Crystal record: YScBN3 (P3m1)

This crystal was derived from YScAlN3 (P3m1; itself made from ScN by substitution) by replacing Al by Ga, then replacing Ga by B.

How was it computed?
VASP relaxed the cell in PBE, with PBE PAW potentials (B, N, Sc_sv, Y_sv), a 520 eV cutoff, Gaussian smearing of 0.02 eV. That geometry also served for the hybrid HSE06 (VASP). A copy was also relaxed with the machine-learned potential PET-OMat-S.

Computing times, on virtual CPUs of a shared server
Method | k-points | One run
PBE (VASP) | 9×9×3 | not given
r2SCAN (GPAW) | 9×9×3 | 4.8 min on 2 CPUs
HSE06 (VASP) | 5×5×2 | not given
PET-OMat-S | n/a | under 1 s on 1 CPU
One run is the wall time to compute the 6-atom cell from scratch, at fixed geometry with those k-points, plus any analysis of its bands, orbitals and charges, which differs between methods.

A machine-learned potential finds that this structure, once disturbed, distorts and gains at least 751 meV per atom. The HSE06 k-mesh misses a band edge, which was reached by a step of 0.37 eV along the PBE bands.

Where are the atoms?
data_YScBN3
_symmetry_space_group_name_H-M 'P3m1'
_symmetry_Int_Tables_number 156
_cell_length_a 3.151
_cell_length_b 3.151
_cell_length_c 7.352
_cell_angle_alpha 90
_cell_angle_beta 90
_cell_angle_gamma 120
loop_
_atom_site_label
_atom_site_fract_x
_atom_site_fract_y
_atom_site_fract_z
N1 0.3333 0.6667 0.8471
N2 0 0 0.4513
N3 0.6667 0.3333 0.1965
B1 0.3333 0.6667 0.3282
Sc1 0 0 0.0289
Y1 0.6667 0.3333 0.6479

What does the calculation predict?
Band gap (eV): PBE gives 0.14, HSE06 gives 1.15
Formation energy (eV/atom): PBE gives −0.534, PET-OMat-S gives −0.597
Volume per atom (Å³): PBE gives 10.54, PET-OMat-S gives 10.50
Highest TO phonon at Γ (cm⁻¹): PBE gives 691, PET-OMat-S gives 695

G0W0@PBEsol in the program VASP has no result, as it needs a gap in the underlying bands, and they have none.

What is known of its stability?
At 0 K, PBE finds it unstable, with imaginary vibration at the zone centre (down to 517i cm⁻¹).